Relaxed structures: YNi2Si2

In YNi2Si2, one Si atom in 10 was replaced by Al, In or Sb. All runs used one cell of 25 atoms, in which the atoms and the lattice relaxed.

Al substituting for Si in YNi2Si2 (I4/mmm), 1 in 10, relaxed in PBEsol (VASP):
{"group": "I4", "cell": {"a": 8.812, "c": 9.482}, "sites": [["Al", "2a", 0, 0, 0.7635], ["Ni", "4b", 0, 0.5, 0.1513], ["Ni", "8c", 0.0999, 0.1983, 0.1512], ["Ni", "8c", 0.1041, 0.2101, 0.6456], ["Si", "2a", 0, 0, 0.0276], ["Si", "8c", 0.0985, 0.7008, 0.2745], ["Si", "8c", 0.101, 0.6999, 0.5292], ["Y", "2a", 0, 0, 0.4019], ["Y", "8c", 0.0997, 0.6982, 0.9006]]}

In substituting for Si in YNi2Si2 (I4/mmm), 1 in 10, relaxed in PBEsol (VASP):
{"group": "I4", "cell": {"a": 8.917, "c": 9.456}, "sites": [["In", "2a", 0, 0, 0.7534], ["Ni", "4b", 0, 0.5, 0.1529], ["Ni", "8c", 0.1016, 0.1943, 0.1521], ["Ni", "8c", 0.1122, 0.2287, 0.6397], ["Si", "2a", 0, 0, 0.0308], ["Si", "8c", 0.0924, 0.7029, 0.277], ["Si", "8c", 0.1021, 0.7002, 0.5332], ["Y", "2a", 0, 0, 0.404], ["Y", "8c", 0.0989, 0.6971, 0.8995]]}

Sb substituting for Si in YNi2Si2 (I4/mmm), 1 in 10, relaxed in PBEsol (VASP):
{"group": "I4", "cell": {"a": 8.877, "c": 9.511}, "sites": [["Ni", "4b", 0, 0.5, 0.1512], ["Ni", "8c", 0.1027, 0.1985, 0.1525], ["Ni", "8c", 0.1086, 0.2207, 0.641], ["Sb", "2a", 0, 0, 0.7651], ["Si", "2a", 0, 0, 0.0408], ["Si", "8c", 0.0944, 0.7013, 0.2749], ["Si", "8c", 0.1017, 0.6987, 0.5285], ["Y", "2a", 0, 0, 0.4014], ["Y", "8c", 0.1003, 0.6975, 0.9007]]}
